Computed properties of LaFeGe (P-62m)

This crystal was built from ScFeGe (P-62m) by replacing Sc by La.

We optimised the atoms and lattice with plane-wave PBEsol in VASP, keeping the symmetry. For comparison we relaxed it with the machine-learned potential SevenNet-0 and r2SCAN (VASP).

Computing times, on virtual CPUs of a shared server
Method | k-points | One run
PBEsol (VASP) | 6×6×9 | 2.4 min on 16 CPUs
r2SCAN (VASP) | 6×6×9 | 4.4 min on 16 CPUs
SevenNet-0 | n/a | under 1 s on 1 CPU
One run is the wall time to compute the 9-atom cell from scratch, at fixed geometry with those k-points, plus any analysis of its bands, orbitals and charges, which differs between methods.

A machine-learned potential finds that this structure, once disturbed, distorts and gains at least 9 meV per atom. The density of states is a broadened average over interpolated bands, and can be 20% or more from the value at the Fermi level itself. The spins were started parallel, and another order may lie lower.

data_LaFeGe
_symmetry_space_group_name_H-M 'P-62m'
_symmetry_Int_Tables_number 189
_cell_length_a 7
_cell_length_b 7
_cell_length_c 4.384
_cell_angle_alpha 90
_cell_angle_beta 90
_cell_angle_gamma 120
loop_
_atom_site_label
_atom_site_fract_x
_atom_site_fract_y
_atom_site_fract_z
La1 0 0.5783 0.5
Fe1 0 0.1972 0
Ge1 0 0 0.5
Ge2 0.3333 0.6667 0

At 0 K, SevenNet-0 finds a vibration that is very soft or unstable.

Property | PBEsol | SevenNet-0 | r2SCAN
Formation energy (eV/atom) | −0.326 | −0.390 | n/a
Spin moment per atom (μB) | 0.80 | n/a | 0.99
Volume per atom (Å³) | 20.67 | 20.73 | 22.25
Bulk modulus (GPa) | n/a | 56 | n/a
Density of states at E_F (states/eV per atom) | 0.94 | n/a | 0.31

It has no band gap in PBEsol, and the states at the Fermi level are mainly Fe d.